Relaxed structures: BaSrBi10

Shear strain was applied to BaSrBi10 between [010] and [100]. The strain is the decrease of the right angle between them, in hundredths of a radian. Indices refer to the conventional cell of the ordered crystal (C2/m). Only the atoms relaxed in the strained cells.

BaSrBi10 (C2/m), relaxed in HISS (doubtful: it relaxed to a cell whose proportions differ from the given one's by over 8%):
{"group": "C2/m", "cell": {"a": 8.133, "b": 11.904, "c": 9.179, "beta": 108.45}, "sites": [["Ba", "2d", 0, 0.5, 0.5], ["Bi", "4i", 0.2141, 0, 0.7363], ["Bi", "8j", 0.0767, 0.1749, 0.3626], ["Bi", "8j", 0.1165, 0.3355, 0.8967], ["Sr", "2a", 0, 0, 0]]}

BaSrBi10 (C2/m), +2.25% shear strain between [010] and [100], relaxed in PBEsol:
{"group": "P-1", "cell": {"a": 6.963, "b": 7.117, "c": 8.6, "alpha": 101.24, "beta": 100.84, "gamma": 104.06}, "sites": [["Ba", "1h", 0.5, 0.5, 0.5], ["Bi", "2i", 0.059, 0.729, 0.6138], ["Bi", "2i", 0.2237, 0.5355, 0.1044], ["Bi", "2i", 0.2383, 0.2336, 0.7434], ["Bi", "2i", 0.2727, 0.9379, 0.3782], ["Bi", "2i", 0.4545, 0.7762, 0.8963], ["Sr", "1a", 0, 0, 0]]}

BaSrBi10 (C2/m), +2.25% shear strain between [010] and [100], relaxed in r2SCAN (doubtful: it relaxed to a cell whose proportions differ from the given one's by over 8%):
{"group": "P-1", "cell": {"a": 7.161, "b": 7.315, "c": 9.187, "alpha": 100.39, "beta": 99.98, "gamma": 110.84}, "sites": [["Ba", "1h", 0.5, 0.5, 0.5], ["Bi", "2i", 0.096, 0.7483, 0.6347], ["Bi", "2i", 0.2151, 0.2135, 0.736], ["Bi", "2i", 0.2204, 0.5409, 0.1027], ["Bi", "2i", 0.2572, 0.9016, 0.3602], ["Bi", "2i", 0.4531, 0.7794, 0.8961], ["Sr", "1a", 0, 0, 0]]}

BaSrBi10 (C2/m), +2.25% shear strain between [010] and [100], relaxed in HSE06:
{"group": "P-1", "cell": {"a": 7.093, "b": 7.249, "c": 8.687, "alpha": 101.56, "beta": 101.15, "gamma": 104.89}, "sites": [["Ba", "1h", 0.5, 0.5, 0.5], ["Bi", "2i", 0.0663, 0.7327, 0.6134], ["Bi", "2i", 0.2236, 0.5376, 0.099], ["Bi", "2i", 0.2344, 0.2306, 0.7425], ["Bi", "2i", 0.2682, 0.9302, 0.3792], ["Bi", "2i", 0.4523, 0.7765, 0.9015], ["Sr", "1a", 0, 0, 0]]}

BaSrBi10 (C2/m), +2.25% shear strain between [010] and [100], relaxed in HISS (doubtful: it relaxed to a cell whose proportions differ from the given one's by over 8%):
{"group": "P-1", "cell": {"a": 7.118, "b": 7.27, "c": 9.184, "alpha": 100.46, "beta": 100.04, "gamma": 111.07}, "sites": [["Ba", "1h", 0.5, 0.5, 0.5], ["Bi", "2i", 0.0979, 0.7508, 0.6351], ["Bi", "2i", 0.2144, 0.2128, 0.7357], ["Bi", "2i", 0.2195, 0.5447, 0.1022], ["Bi", "2i", 0.2547, 0.9, 0.36], ["Bi", "2i", 0.4499, 0.7809, 0.8964], ["Sr", "1a", 0, 0, 0]]}

BaSrBi10 (C2/m), +4.5% shear strain between [010] and [100], relaxed in PBEsol:
{"group": "P-1", "cell": {"a": 6.887, "b": 7.194, "c": 8.6, "alpha": 101.44, "beta": 100.63, "gamma": 104.07}, "sites": [["Ba", "1h", 0.5, 0.5, 0.5], ["Bi", "2i", 0.0585, 0.7297, 0.6105], ["Bi", "2i", 0.2236, 0.5299, 0.1038], ["Bi", "2i", 0.24, 0.2299, 0.7423], ["Bi", "2i", 0.2735, 0.9344, 0.3736], ["Bi", "2i", 0.4502, 0.7765, 0.8972], ["Sr", "1a", 0, 0, 0]]}

BaSrBi10 (C2/m), +4.5% shear strain between [010] and [100], relaxed in r2SCAN (doubtful: it relaxed to a cell whose proportions differ from the given one's by over 8%):
{"group": "P-1", "cell": {"a": 7.085, "b": 7.392, "c": 9.187, "alpha": 100.6, "beta": 99.77, "gamma": 110.85}, "sites": [["Ba", "1h", 0.5, 0.5, 0.5], ["Bi", "2i", 0.0952, 0.7511, 0.6323], ["Bi", "2i", 0.216, 0.2123, 0.7362], ["Bi", "2i", 0.2203, 0.5383, 0.1019], ["Bi", "2i", 0.2603, 0.8999, 0.3575], ["Bi", "2i", 0.4506, 0.7794, 0.8956], ["Sr", "1a", 0, 0, 0]]}

BaSrBi10 (C2/m), +4.5% shear strain between [010] and [100], relaxed in HSE06:
{"group": "P-1", "cell": {"a": 7.015, "b": 7.327, "c": 8.687, "alpha": 101.76, "beta": 100.94, "gamma": 104.9}, "sites": [["Ba", "1h", 0.5, 0.5, 0.5], ["Bi", "2i", 0.0663, 0.7338, 0.6108], ["Bi", "2i", 0.2232, 0.5318, 0.0979], ["Bi", "2i", 0.2349, 0.2261, 0.7409], ["Bi", "2i", 0.2688, 0.9251, 0.3735], ["Bi", "2i", 0.4487, 0.7771, 0.9024], ["Sr", "1a", 0, 0, 0]]}

BaSrBi10 (C2/m), +4.5% shear strain between [010] and [100], relaxed in HISS (doubtful: it relaxed to a cell whose proportions differ from the given one's by over 8%):
{"group": "P-1", "cell": {"a": 7.042, "b": 7.346, "c": 9.184, "alpha": 100.66, "beta": 99.83, "gamma": 111.08}, "sites": [["Ba", "1h", 0.5, 0.5, 0.5], ["Bi", "2i", 0.0975, 0.7537, 0.633], ["Bi", "2i", 0.215, 0.2118, 0.7358], ["Bi", "2i", 0.2196, 0.5421, 0.1015], ["Bi", "2i", 0.2575, 0.8986, 0.3573], ["Bi", "2i", 0.4471, 0.7813, 0.8959], ["Sr", "1a", 0, 0, 0]]}

BaSrBi10 (C2/m), +6.75% shear strain between [010] and [100], relaxed in PBEsol:
{"group": "P-1", "cell": {"a": 6.81, "b": 7.271, "c": 8.601, "alpha": 101.63, "beta": 100.43, "gamma": 104.09}, "sites": [["Ba", "1h", 0.5, 0.5, 0.5], ["Bi", "2i", 0.0584, 0.7304, 0.607], ["Bi", "2i", 0.2233, 0.523, 0.1023], ["Bi", "2i", 0.2416, 0.2251, 0.7408], ["Bi", "2i", 0.2749, 0.9284, 0.3673], ["Bi", "2i", 0.445, 0.777, 0.8983], ["Sr", "1a", 0, 0, 0]]}

BaSrBi10 (C2/m), +6.75% shear strain between [010] and [100], relaxed in r2SCAN (doubtful: it relaxed to a cell whose proportions differ from the given one's by over 8%):
{"group": "P-1", "cell": {"a": 7.008, "b": 7.468, "c": 9.187, "alpha": 100.81, "beta": 99.56, "gamma": 110.87}, "sites": [["Ba", "1h", 0.5, 0.5, 0.5], ["Bi", "2i", 0.0944, 0.7538, 0.63], ["Bi", "2i", 0.2166, 0.2111, 0.7362], ["Bi", "2i", 0.2203, 0.535, 0.1009], ["Bi", "2i", 0.2632, 0.8976, 0.3547], ["Bi", "2i", 0.4476, 0.7797, 0.8954], ["Sr", "1a", 0, 0, 0]]}

BaSrBi10 (C2/m), +6.75% shear strain between [010] and [100], relaxed in HSE06:
{"group": "P-1", "cell": {"a": 6.937, "b": 7.405, "c": 8.688, "alpha": 101.97, "beta": 100.73, "gamma": 104.92}, "sites": [["Ba", "1h", 0.5, 0.5, 0.5], ["Bi", "2i", 0.0678, 0.7355, 0.6096], ["Bi", "2i", 0.2228, 0.5247, 0.0966], ["Bi", "2i", 0.2333, 0.2191, 0.7375], ["Bi", "2i", 0.2697, 0.9162, 0.3656], ["Bi", "2i", 0.446, 0.7781, 0.9037], ["Sr", "1a", 0, 0, 0]]}

BaSrBi10 (C2/m), +6.75% shear strain between [010] and [100], relaxed in HISS (doubtful: it relaxed to a cell whose proportions differ from the given one's by over 8%):
{"group": "P-1", "cell": {"a": 6.966, "b": 7.422, "c": 9.185, "alpha": 100.87, "beta": 99.62, "gamma": 111.09}, "sites": [["Ba", "1h", 0.5, 0.5, 0.5], ["Bi", "2i", 0.0967, 0.7565, 0.6307], ["Bi", "2i", 0.2162, 0.2105, 0.736], ["Bi", "2i", 0.2198, 0.54, 0.1007], ["Bi", "2i", 0.261, 0.8968, 0.3549], ["Bi", "2i", 0.4453, 0.7816, 0.8956], ["Sr", "1a", 0, 0, 0]]}
